Relaxed structures: VCoSi

The amount of Pd in VCoSi was varied, by putting it in place of one Co atom in cells of 48, 24 and 12 atoms. In each cell the atoms and the lattice relaxed.

Pd substituting for Co in VCoSi (F-43m), 12.5% Pd, spin-polarized, relaxed in r2SCAN:
{"group": "F-43m", "cell": {"a": 10.855}, "sites": [["Co", "4b", 0, 0, 0.5], ["Co", "24g", 0.0014, 0.25, 0.25], ["Pd", "4a", 0, 0, 0], ["Si", "16e", 0.1235, 0.1235, 0.3765], ["Si", "16e", 0.1293, 0.1293, 0.8707], ["V", "16e", 0.1249, 0.1249, 0.6249], ["V", "16e", 0.1311, 0.1311, 0.1311]]}

Pd substituting for Co in VCoSi (F-43m), 12.5% Pd, spin-polarized, relaxed in PBEsol:
{"group": "F-43m", "cell": {"a": 10.814}, "sites": [["Co", "4b", 0, 0, 0.5], ["Co", "24g", 0.0014, 0.25, 0.25], ["Pd", "4a", 0, 0, 0], ["Si", "16e", 0.1235, 0.1235, 0.3765], ["Si", "16e", 0.1293, 0.1293, 0.8707], ["V", "16e", 0.1247, 0.1247, 0.6247], ["V", "16e", 0.1308, 0.1308, 0.1308]]}

Pd substituting for Co in VCoSi (F-43m), 12.5% Pd, spin-polarized, relaxed in r2SCAN+rVV10:
{"group": "F-43m", "cell": {"a": 10.832}, "sites": [["Co", "4b", 0, 0, 0.5], ["Co", "24g", 0.0014, 0.25, 0.25], ["Pd", "4a", 0, 0, 0], ["Si", "16e", 0.1235, 0.1235, 0.3765], ["Si", "16e", 0.1293, 0.1293, 0.8707], ["V", "16e", 0.1249, 0.1249, 0.6249], ["V", "16e", 0.1311, 0.1311, 0.1311]]}

Pd substituting for Co in VCoSi (F-43m), 25% Pd, relaxed in r2SCAN:
{"group": "P-43m", "cell": {"a": 5.473}, "sites": [["Co", "3c", 0, 0.5, 0.5], ["Pd", "1a", 0, 0, 0], ["Si", "4e", 0.2551, 0.2551, 0.7449], ["V", "4e", 0.262, 0.262, 0.262]]}

Pd substituting for Co in VCoSi (F-43m), 25% Pd, relaxed in PBEsol:
{"group": "P-43m", "cell": {"a": 5.453}, "sites": [["Co", "3c", 0, 0.5, 0.5], ["Pd", "1a", 0, 0, 0], ["Si", "4e", 0.2551, 0.2551, 0.7449], ["V", "4e", 0.2617, 0.2617, 0.2617]]}

Pd substituting for Co in VCoSi (F-43m), 25% Pd, relaxed in r2SCAN+rVV10:
{"group": "P-43m", "cell": {"a": 5.462}, "sites": [["Co", "3c", 0, 0.5, 0.5], ["Pd", "1a", 0, 0, 0], ["Si", "4e", 0.2551, 0.2551, 0.7449], ["V", "4e", 0.262, 0.262, 0.262]]}
